Relaxed structures: Ta3GeN

In Ta3GeN, one Ge atom in 6 was replaced by As or Bi. All runs used one cell of 30 atoms, in which the atoms and the lattice relaxed.

Ta3GeN (Cmcm), relaxed in r2SCAN+SOC:
{"group": "Cmcm", "cell": {"a": 3.333, "b": 10.473, "c": 8.165}, "sites": [["Ge", "4c", 0, 0.2539, 0.75], ["N", "4a", 0, 0, 0], ["Ta", "4c", 0, 0.0521, 0.25], ["Ta", "8f", 0, 0.365, 0.0493]]}

Ta3GeN (Cmcm), relaxed in HSE06:
{"group": "Cmcm", "cell": {"a": 3.329, "b": 10.469, "c": 8.144}, "sites": [["Ge", "4c", 0, 0.2537, 0.75], ["N", "4a", 0, 0, 0], ["Ta", "4c", 0, 0.0526, 0.25], ["Ta", "8f", 0, 0.3655, 0.0484]]}

Ta3GeN (Cmcm), relaxed in HISS:
{"group": "Cmcm", "cell": {"a": 3.32, "b": 10.423, "c": 8.113}, "sites": [["Ge", "4c", 0, 0.2532, 0.75], ["N", "4a", 0, 0, 0], ["Ta", "4c", 0, 0.0536, 0.25], ["Ta", "8f", 0, 0.3644, 0.0484]]}

As substituting for Ge in Ta3GeN (Cmcm), 1 in 6, relaxed in r2SCAN:
{"group": "Amm2", "cell": {"a": 8.144, "b": 9.979, "c": 10.568}, "sites": [["As", "2b", 0.5, 0, 0.5963], ["Ge", "2a", 0, 0, 0.0824], ["Ge", "4d", 0, 0.1578, 0.5752], ["Ge", "4e", 0.5, 0.1725, 0.0854], ["N", "4c", 0.2566, 0, 0.3295], ["N", "8f", 0.2461, 0.1692, 0.8351], ["Ta", "2a", 0, 0, 0.3671], ["Ta", "2b", 0.5, 0, 0.268], ["Ta", "4c", 0.2012, 0, 0.7065], ["Ta", "4c", 0.3014, 0, 0.9695], ["Ta", "4d", 0, 0.1672, 0.8919], ["Ta", "4e", 0.5, 0.1696, 0.7919], ["Ta", "8f", 0.1996, 0.1701, 0.1963], ["Ta", "8f", 0.2997, 0.1628, 0.4652]]}

As substituting for Ge in Ta3GeN (Cmcm), 1 in 6, relaxed in PBEsol:
{"group": "Amm2", "cell": {"a": 8.117, "b": 9.881, "c": 10.573}, "sites": [["As", "2b", 0.5, 0, 0.5979], ["Ge", "2a", 0, 0, 0.083], ["Ge", "4d", 0, 0.155, 0.574], ["Ge", "4e", 0.5, 0.1744, 0.0854], ["N", "4c", 0.2558, 0, 0.3267], ["N", "8f", 0.2464, 0.1693, 0.8364], ["Ta", "2a", 0, 0, 0.3632], ["Ta", "2b", 0.5, 0, 0.2669], ["Ta", "4c", 0.2014, 0, 0.7091], ["Ta", "4c", 0.3012, 0, 0.9693], ["Ta", "4d", 0, 0.1678, 0.8925], ["Ta", "4e", 0.5, 0.1696, 0.794], ["Ta", "8f", 0.2, 0.1715, 0.1968], ["Ta", "8f", 0.2999, 0.161, 0.4634]]}

As substituting for Ge in Ta3GeN (Cmcm), 1 in 6, relaxed in r2SCAN+SOC:
{"group": "Amm2", "cell": {"a": 8.139, "b": 9.968, "c": 10.572}, "sites": [["As", "2b", 0.5, 0, 0.596], ["Ge", "2a", 0, 0, 0.0829], ["Ge", "4d", 0, 0.1576, 0.5754], ["Ge", "4e", 0.5, 0.1728, 0.0851], ["N", "4c", 0.2567, 0, 0.3294], ["N", "8f", 0.246, 0.1692, 0.8352], ["Ta", "2a", 0, 0, 0.3672], ["Ta", "2b", 0.5, 0, 0.2675], ["Ta", "4c", 0.2014, 0, 0.7065], ["Ta", "4c", 0.3012, 0, 0.9696], ["Ta", "4d", 0, 0.1672, 0.8924], ["Ta", "4e", 0.5, 0.1695, 0.7918], ["Ta", "8f", 0.1999, 0.1702, 0.1962], ["Ta", "8f", 0.2996, 0.1626, 0.4651]]}

As substituting for Ge in Ta3GeN (Cmcm), 1 in 6, relaxed in HSE06:
{"group": "Amm2", "cell": {"a": 8.116, "b": 9.943, "c": 10.589}, "sites": [["As", "2b", 0.5, 0, 0.5978], ["Ge", "2a", 0, 0, 0.0825], ["Ge", "4d", 0, 0.1555, 0.5744], ["Ge", "4e", 0.5, 0.1736, 0.0851], ["N", "4c", 0.2568, 0, 0.3279], ["N", "8f", 0.2459, 0.1698, 0.8359], ["Ta", "2a", 0, 0, 0.3638], ["Ta", "2b", 0.5, 0, 0.2667], ["Ta", "4c", 0.2017, 0, 0.7089], ["Ta", "4c", 0.301, 0, 0.9692], ["Ta", "4d", 0, 0.1677, 0.8928], ["Ta", "4e", 0.5, 0.1702, 0.7931], ["Ta", "8f", 0.2003, 0.1707, 0.1962], ["Ta", "8f", 0.2995, 0.1617, 0.4644]]}

As substituting for Ge in Ta3GeN (Cmcm), 1 in 6, relaxed in HISS:
{"group": "Amm2", "cell": {"a": 8.11, "b": 9.935, "c": 10.461}, "sites": [["As", "2b", 0.5, 0, 0.5903], ["Ge", "2a", 0, 0, 0.0825], ["Ge", "4d", 0, 0.1634, 0.5788], ["Ge", "4e", 0.5, 0.1685, 0.0848], ["N", "4c", 0.2536, 0, 0.3324], ["N", "8f", 0.2483, 0.168, 0.8339], ["Ta", "2a", 0, 0, 0.3796], ["Ta", "2b", 0.5, 0, 0.2728], ["Ta", "4c", 0.2026, 0, 0.7008], ["Ta", "4c", 0.2987, 0, 0.9694], ["Ta", "4d", 0, 0.1665, 0.8898], ["Ta", "4e", 0.5, 0.1686, 0.7839], ["Ta", "8f", 0.2017, 0.1681, 0.1969], ["Ta", "8f", 0.2989, 0.1652, 0.468]]}

Bi substituting for Ge in Ta3GeN (Cmcm), 1 in 6, relaxed in r2SCAN:
{"group": "Amm2", "cell": {"a": 8.251, "b": 9.912, "c": 10.778}, "sites": [["Bi", "2b", 0.5, 0, 0.6051], ["Ge", "2a", 0, 0, 0.0841], ["Ge", "4d", 0, 0.1538, 0.57], ["Ge", "4e", 0.5, 0.1812, 0.0841], ["N", "4c", 0.2596, 0, 0.3237], ["N", "8f", 0.2419, 0.1668, 0.8356], ["Ta", "2a", 0, 0, 0.3526], ["Ta", "2b", 0.5, 0, 0.2592], ["Ta", "4c", 0.1822, 0, 0.7163], ["Ta", "4c", 0.3026, 0, 0.9736], ["Ta", "4d", 0, 0.1678, 0.8958], ["Ta", "4e", 0.5, 0.1815, 0.8126], ["Ta", "8f", 0.2005, 0.1718, 0.1937], ["Ta", "8f", 0.286, 0.1632, 0.4574]]}

Bi substituting for Ge in Ta3GeN (Cmcm), 1 in 6, relaxed in PBEsol:
{"group": "Amm2", "cell": {"a": 8.217, "b": 9.821, "c": 10.775}, "sites": [["Bi", "2b", 0.5, 0, 0.6042], ["Ge", "2a", 0, 0, 0.085], ["Ge", "4d", 0, 0.1512, 0.5698], ["Ge", "4e", 0.5, 0.1824, 0.0841], ["N", "4c", 0.2579, 0, 0.3209], ["N", "8f", 0.243, 0.1671, 0.8373], ["Ta", "2a", 0, 0, 0.3513], ["Ta", "2b", 0.5, 0, 0.2589], ["Ta", "4c", 0.185, 0, 0.7176], ["Ta", "4c", 0.3017, 0, 0.9733], ["Ta", "4d", 0, 0.168, 0.8961], ["Ta", "4e", 0.5, 0.1793, 0.8116], ["Ta", "8f", 0.2011, 0.1739, 0.1947], ["Ta", "8f", 0.2867, 0.1617, 0.4564]]}

Bi substituting for Ge in Ta3GeN (Cmcm), 1 in 6, relaxed in r2SCAN+SOC:
{"group": "Amm2", "cell": {"a": 8.248, "b": 9.914, "c": 10.769}, "sites": [["Bi", "2b", 0.5, 0, 0.6047], ["Ge", "2a", 0, 0, 0.0845], ["Ge", "4d", 0, 0.154, 0.5703], ["Ge", "4e", 0.5, 0.1813, 0.0839], ["N", "4c", 0.2597, 0, 0.3239], ["N", "8f", 0.2419, 0.1667, 0.8355], ["Ta", "2a", 0, 0, 0.3531], ["Ta", "2b", 0.5, 0, 0.259], ["Ta", "4c", 0.182, 0, 0.7161], ["Ta", "4c", 0.3024, 0, 0.9737], ["Ta", "4d", 0, 0.1676, 0.8958], ["Ta", "4e", 0.5, 0.1813, 0.8124], ["Ta", "8f", 0.2008, 0.1719, 0.1937], ["Ta", "8f", 0.2859, 0.1633, 0.4575]]}

Bi substituting for Ge in Ta3GeN (Cmcm), 1 in 6, relaxed in HSE06:
{"group": "Amm2", "cell": {"a": 8.22, "b": 9.886, "c": 10.79}, "sites": [["Bi", "2b", 0.5, 0, 0.6049], ["Ge", "2a", 0, 0, 0.084], ["Ge", "4d", 0, 0.1522, 0.5698], ["Ge", "4e", 0.5, 0.1817, 0.0842], ["N", "4c", 0.2593, 0, 0.3222], ["N", "8f", 0.242, 0.1675, 0.8366], ["Ta", "2a", 0, 0, 0.3513], ["Ta", "2b", 0.5, 0, 0.2585], ["Ta", "4c", 0.1833, 0, 0.7178], ["Ta", "4c", 0.3017, 0, 0.9734], ["Ta", "4d", 0, 0.1687, 0.8961], ["Ta", "4e", 0.5, 0.1804, 0.8124], ["Ta", "8f", 0.2014, 0.1725, 0.1939], ["Ta", "8f", 0.2865, 0.1623, 0.4569]]}

Bi substituting for Ge in Ta3GeN (Cmcm), 1 in 6, relaxed in HISS:
{"group": "Amm2", "cell": {"a": 8.193, "b": 9.876, "c": 10.733}, "sites": [["Bi", "2b", 0.5, 0, 0.6047], ["Ge", "2a", 0, 0, 0.0837], ["Ge", "4d", 0, 0.1542, 0.5703], ["Ge", "4e", 0.5, 0.181, 0.0841], ["N", "4c", 0.2598, 0, 0.3239], ["N", "8f", 0.2417, 0.167, 0.8357], ["Ta", "2a", 0, 0, 0.3533], ["Ta", "2b", 0.5, 0, 0.259], ["Ta", "4c", 0.1826, 0, 0.716], ["Ta", "4c", 0.3021, 0, 0.9735], ["Ta", "4d", 0, 0.1683, 0.8957], ["Ta", "4e", 0.5, 0.181, 0.812], ["Ta", "8f", 0.2013, 0.1713, 0.1936], ["Ta", "8f", 0.2862, 0.1632, 0.4578]]}
